BaSrMg4 (F-43m)

The starting structure is a calculated one from the Alexandria database (agm003204376).

The geometry is from r2SCAN (our DFT code, 500 eV cutoff) under symmetry constraints. Values from PBEsol (our DFT code) follow a separate relaxation.

Computing times, on virtual CPUs of a shared AMD EPYC server
Method | k-points | One run
r2SCAN (our DFT code) | 7×7×7 | 32 s on 1 CPU
PBEsol (our DFT code) | 7×7×7 | 25 s on 1 CPU
r2SCAN+SOC (VASP) | 7×7×7 | not given
HSE06 (our DFT code) | 6×6×6 | 67 s on 4 CPUs
HSE12s+SOC (our DFT code) | 6×6×6 | 2.5 min on 16 CPUs
One run is the wall time to compute the 6-atom cell from scratch, at fixed geometry with those k-points, plus any analysis of its bands, orbitals and charges, which differs between methods.

The plasma energy is the unscreened one, from the bands' slopes on the Fermi surface, which was sampled on a fine grid of its own, and not on the k-mesh. It is not the plasmon's energy, which is shifted by transitions between bands. Among metals that have been measured, Drude fits to optical data mostly come within 10% of such values for simple and noble metals. They are up to about 40% lower for transition metals and their compounds, and lower still for strongly correlated ones. The resistivity is only the part that phonons cause in a perfect, ordered crystal, by the Boltzmann equation with harmonic phonons and no thermal expansion. ABINIT's is scaled to our DFT code's PBEsol plasma energy. In tests, half of 74 compounds measured 1.1 to 2 times r2SCAN's value, or 1.2 to 2.1 times PBEsol's, in part from their defects. A quarter measured more, carbides often several times as much, and a few about a third less than was computed.

The crystal is cubic (F-43m). Its primitive cell in extended XYZ format, in Å:
6
Lattice="0 4.6161 4.6161 4.6161 0 4.6161 4.6161 4.6161 0" pbc="T T T"
Mg 5.769 3.463 5.769
Mg 5.769 5.769 3.463
Mg 3.463 3.463 3.463
Mg 3.463 5.769 5.769
Sr 6.924 6.924 6.924
Ba 0 0 0

Formation energy (eV/atom): r2SCAN gives −0.098, PBEsol gives −0.106
Volume per atom (Å³): r2SCAN gives 32.79, PBEsol gives 31.56
Resistivity from phonons at 300 K (mean over directions), in μΩ cm: r2SCAN gives 37.7, PBEsol gives 38.9
Drude plasma energy (mean over directions), in eV: r2SCAN gives 3.84, PBEsol gives 3.75

It has no band gap in r2SCAN. It has none in HSE06 or HSE12s+SOC either.

At 0 K, r2SCAN finds no imaginary vibration in a supercell of 48 atoms.